Relaxed structures: LiIrGa2

The outermost plane of Li on both faces of a (110) film of LiIrGa2 was replaced by Mg, Ag or Cd. The film has 16 atoms in its cell. They relaxed, at the in-plane lattice that an earlier step gave it.

A (110) film of LiIrGa2, about 8 Å thick, relaxed in PBEsol (GPAW):
16
Lattice="4.2659 0 0 0 6.0329 0 0 0 19.3814" pbc="T T F"
Li 2.133 0 5.881
Ga 0 1.58 6.459
Ga 0 4.452 6.459
Ir 2.133 3.016 6.609
Ga 2.133 1.451 8.535
Ga 2.133 4.582 8.535
Li 0 3.016 8.678
Ir 0 0 8.758
Ir 2.133 3.016 10.623
Li 2.133 0 10.703
Ga 0 1.565 10.846
Ga 0 4.467 10.846
Ir 0 0 12.772
Ga 2.133 1.436 12.922
Ga 2.133 4.597 12.922
Li 0 3.016 13.5

A (110) film of LiIrGa2, about 8 Å thick, with Mg for the outermost Li, relaxed in PBEsol (GPAW):
16
Lattice="4.2659 0 0 0 6.0329 0 0 0 20.613" pbc="T T F"
Mg 2.133 0 6.343
Ga 0 1.581 7.083
Ga 0 4.452 7.083
Ir 2.133 3.016 7.173
Ga 2.133 1.46 9.154
Ga 2.133 4.573 9.154
Li 0 3.016 9.296
Ir 0 0 9.37
Ir 2.133 3.016 11.243
Li 2.133 0 11.317
Ga 0 1.557 11.459
Ga 0 4.476 11.459
Ir 0 0 13.44
Ga 2.133 1.436 13.53
Ga 2.133 4.597 13.53
Mg 0 3.016 14.27

A (110) film of LiIrGa2, about 8 Å thick, with Ag for the outermost Li, relaxed in PBEsol (GPAW):
16
Lattice="4.2659 0 0 0 6.0329 0 0 0 20.613" pbc="T T F"
Ag 2.133 0 6.707
Ga 0 1.586 6.973
Ga 0 4.446 6.973
Ir 2.133 3.016 7.227
Ga 2.133 1.467 9.188
Li 0 3.016 9.243
Ga 2.133 4.566 9.188
Ir 0 0 9.353
Ir 2.133 3.016 11.26
Li 2.133 0 11.37
Ga 0 1.549 11.425
Ga 0 4.484 11.425
Ir 0 0 13.386
Ga 2.133 1.43 13.64
Ga 2.133 4.603 13.64
Ag 0 3.016 13.906

A (110) film of LiIrGa2, about 8 Å thick, with Cd for the outermost Li, relaxed in PBEsol (GPAW):
16
Lattice="4.2659 0 0 0 6.0329 0 0 0 20.613" pbc="T T F"
Cd 2.133 0 6.132
Ga 0 1.527 7.091
Ga 0 4.506 7.091
Ir 2.133 3.016 7.203
Ga 2.133 1.448 9.15
Ga 2.133 4.584 9.15
Li 0 3.016 9.269
Ir 0 0 9.37
Ir 2.133 3.016 11.243
Li 2.133 0 11.344
Ga 0 1.568 11.463
Ga 0 4.465 11.463
Ir 0 0 13.41
Ga 2.133 1.489 13.522
Ga 2.133 4.544 13.522
Cd 0 3.016 14.481
